Relaxed structures: YSc2InN4

In strained YSc2InN4, one In atom in 5 was replaced by Zn, Ge or Sn. All runs used one cell of 40 atoms, in which the atoms and the lattice normal to the strained plane relaxed.

YSc2InN4 (I-4m2), under -0.75% of biaxial strain in the (001) plane, relaxed in PBEsol:
{"group": "I-4m2", "cell": {"a": 4.591, "c": 9.28}, "sites": [["In", "2d", 0, 0.5, 0.75], ["N", "4e", 0, 0, 0.2587], ["N", "4f", 0, 0.5, 0.013], ["Sc", "2b", 0, 0, 0.5], ["Sc", "2c", 0, 0.5, 0.25], ["Y", "2a", 0, 0, 0]]}

YSc2InN4 (I-4m2), under -0.75% of biaxial strain in the (001) plane, relaxed in r2SCAN+D3(BJ):
{"group": "I-4m2", "cell": {"a": 4.591, "c": 9.306}, "sites": [["In", "2d", 0, 0.5, 0.75], ["N", "4e", 0, 0, 0.2588], ["N", "4f", 0, 0.5, 0.0119], ["Sc", "2b", 0, 0, 0.5], ["Sc", "2c", 0, 0.5, 0.25], ["Y", "2a", 0, 0, 0]]}

Zn substituting for In in YSc2InN4 (I-4m2), under -0.75% of biaxial strain in the (001) plane, 1 in 5, spin-polarized, relaxed in PBEsol:
{"group": "I-4", "cell": {"a": 10.266, "c": 9.26}, "sites": [["In", "8g", 0.1003, 0.8001, 0.2496], ["N", "4e", 0, 0, 0.2587], ["N", "4f", 0, 0.5, 0.015], ["N", "8g", 0.0991, 0.7994, 0.9872], ["N", "8g", 0.0993, 0.3017, 0.7588], ["N", "8g", 0.1002, 0.7999, 0.5127], ["N", "8g", 0.1002, 0.2996, 0.2416], ["Sc", "2b", 0, 0, 0.5], ["Sc", "2c", 0, 0.5, 0.25], ["Sc", "8g", 0.0988, 0.3021, 0.9985], ["Sc", "8g", 0.0997, 0.7968, 0.75], ["Y", "2a", 0, 0, 0], ["Y", "8g", 0.0993, 0.3013, 0.5018], ["Zn", "2d", 0, 0.5, 0.75]]}

Zn substituting for In in YSc2InN4 (I-4m2), under -0.75% of biaxial strain in the (001) plane, 1 in 5, spin-polarized, relaxed in r2SCAN+D3(BJ):
{"group": "I-4", "cell": {"a": 10.266, "c": 9.295}, "sites": [["In", "8g", 0.1001, 0.8001, 0.2497], ["N", "4e", 0, 0, 0.2587], ["N", "4f", 0, 0.5, 0.0145], ["N", "8g", 0.0992, 0.7994, 0.9883], ["N", "8g", 0.0994, 0.3015, 0.759], ["N", "8g", 0.1002, 0.8, 0.5116], ["N", "8g", 0.1004, 0.2995, 0.2416], ["Sc", "2b", 0, 0, 0.5], ["Sc", "2c", 0, 0.5, 0.25], ["Sc", "8g", 0.0989, 0.3021, 0.9986], ["Sc", "8g", 0.0998, 0.7968, 0.7499], ["Y", "2a", 0, 0, 0], ["Y", "8g", 0.0993, 0.3014, 0.5019], ["Zn", "2d", 0, 0.5, 0.75]]}

Ge substituting for In in YSc2InN4 (I-4m2), under -0.75% of biaxial strain in the (001) plane, 1 in 5, relaxed in PBEsol:
40
Lattice="6.8864 2.2955 4.6331 -6.8864 -2.2955 4.6331 2.2955 -6.8864 -4.6331" pbc="T T T"
In -0.007 -6.88 -2.307
Sc 2.306 -4.595 -2.319
N 2.291 -4.588 -0.112
N 6.877 -4.592 -0.116
Sc -2.309 -6.862 0.008
Y -0.006 -4.588 0.003
Y 4.587 -4.62 -0.008
Y 9.158 -4.587 -0.001
Sc 2.297 -2.314 0.008
N 0.015 -6.882 0.122
N -0.027 -2.294 0.122
N 4.589 -2.31 0.123
Ge 2.29 0.003 2.111
N -2.301 -6.995 2.232
N 6.881 -2.293 2.24
N 2.289 -2.181 2.232
Sc -0.02 -6.9 2.315
In -2.3 -4.59 2.319
In 2.288 -4.586 2.319
N -2.296 -2.281 2.262
Sc 0.008 -2.276 2.315
Sc 4.569 -2.286 2.314
N -4.587 -4.585 2.423
N -0.006 -4.588 2.4
N 4.576 -4.591 2.423
N 0.146 0.008 2.39
N 4.434 -0.002 2.39
N -0.003 -2.289 4.517
N 4.584 -2.293 4.522
Sc -0.006 -4.588 4.635
Y -2.284 -2.294 4.632
Y 2.288 -2.261 4.625
Sc 0.022 0.005 4.642
Sc 4.557 0.001 4.642
N -4.597 -2.293 4.667
N 2.285 -4.571 4.756
N 2.29 0.003 4.872
N -0.011 -0.009 6.895
In -0.005 -2.296 6.96
Sc 2.29 0.003 6.959

Ge substituting for In in YSc2InN4 (I-4m2), under -0.75% of biaxial strain in the (001) plane, 1 in 5, relaxed in r2SCAN+D3(BJ):
40
Lattice="6.8864 2.2955 4.6535 -6.8864 -2.2955 4.6535 2.2955 -6.8864 -4.6535" pbc="T T T"
In -0.006 -6.881 -2.318
Sc 2.304 -4.595 -2.331
N 2.291 -4.593 -0.105
N 6.875 -4.593 -0.108
Sc -2.308 -6.858 0.01
Y -0.006 -4.588 0.003
Y 4.587 -4.623 -0.014
Y 9.157 -4.587 -0.002
Sc 2.297 -2.319 0.01
N 0.01 -6.883 0.115
N -0.021 -2.293 0.115
N 4.588 -2.309 0.115
Ge 2.29 0.003 2.109
N -2.301 -6.963 2.238
N 6.881 -2.293 2.248
N 2.29 -2.213 2.238
Sc -0.019 -6.901 2.324
In -2.301 -4.588 2.33
In 2.289 -4.588 2.33
N -2.295 -2.285 2.273
Sc 0.007 -2.275 2.324
Sc 4.571 -2.286 2.322
N -4.591 -4.586 2.437
N -0.006 -4.588 2.411
N 4.58 -4.59 2.437
N 0.104 0.006 2.4
N 4.475 -0.001 2.4
N -0.001 -2.288 4.546
N 4.584 -2.287 4.549
Y 2.287 -2.258 4.639
Sc -0.006 -4.588 4.654
N -4.597 -2.293 4.711
Y -2.282 -2.293 4.652
Sc 0.022 0.006 4.661
Sc 4.557 0 4.661
N 2.287 -4.572 4.769
N 2.29 0.003 4.909
N -0.012 -0.004 6.926
In -0.005 -2.295 6.989
Sc 2.29 0.003 6.986

Sn substituting for In in YSc2InN4 (I-4m2), under -0.75% of biaxial strain in the (001) plane, 1 in 5, relaxed in PBEsol:
{"group": "I-4", "cell": {"a": 10.266, "c": 9.252}, "sites": [["In", "8g", 0.0996, 0.8001, 0.2499], ["N", "4e", 0, 0, 0.2583], ["N", "4f", 0, 0.5, 0.008], ["N", "8g", 0.0966, 0.3059, 0.7582], ["N", "8g", 0.1001, 0.8004, 0.5124], ["N", "8g", 0.1009, 0.3012, 0.2414], ["N", "8g", 0.1011, 0.8007, 0.988], ["Sc", "2b", 0, 0, 0.5], ["Sc", "2c", 0, 0.5, 0.25], ["Sc", "8g", 0.1002, 0.8009, 0.7501], ["Sc", "8g", 0.1005, 0.2995, 0.0008], ["Sn", "2d", 0, 0.5, 0.75], ["Y", "2a", 0, 0, 0], ["Y", "8g", 0.1002, 0.2995, 0.4991]]}

Sn substituting for In in YSc2InN4 (I-4m2), under -0.75% of biaxial strain in the (001) plane, 1 in 5, relaxed in r2SCAN+D3(BJ):
{"group": "I-4", "cell": {"a": 10.266, "c": 9.277}, "sites": [["In", "8g", 0.0995, 0.8001, 0.2499], ["N", "4e", 0, 0, 0.2583], ["N", "4f", 0, 0.5, 0.0061], ["N", "8g", 0.0965, 0.3062, 0.7582], ["N", "8g", 0.1001, 0.8003, 0.5112], ["N", "8g", 0.101, 0.3012, 0.2413], ["N", "8g", 0.1011, 0.8006, 0.9893], ["Sc", "2b", 0, 0, 0.5], ["Sc", "2c", 0, 0.5, 0.25], ["Sc", "8g", 0.1002, 0.8008, 0.7501], ["Sc", "8g", 0.1005, 0.2995, 0.0007], ["Sn", "2d", 0, 0.5, 0.75], ["Y", "2a", 0, 0, 0], ["Y", "8g", 0.1002, 0.2995, 0.4991]]}
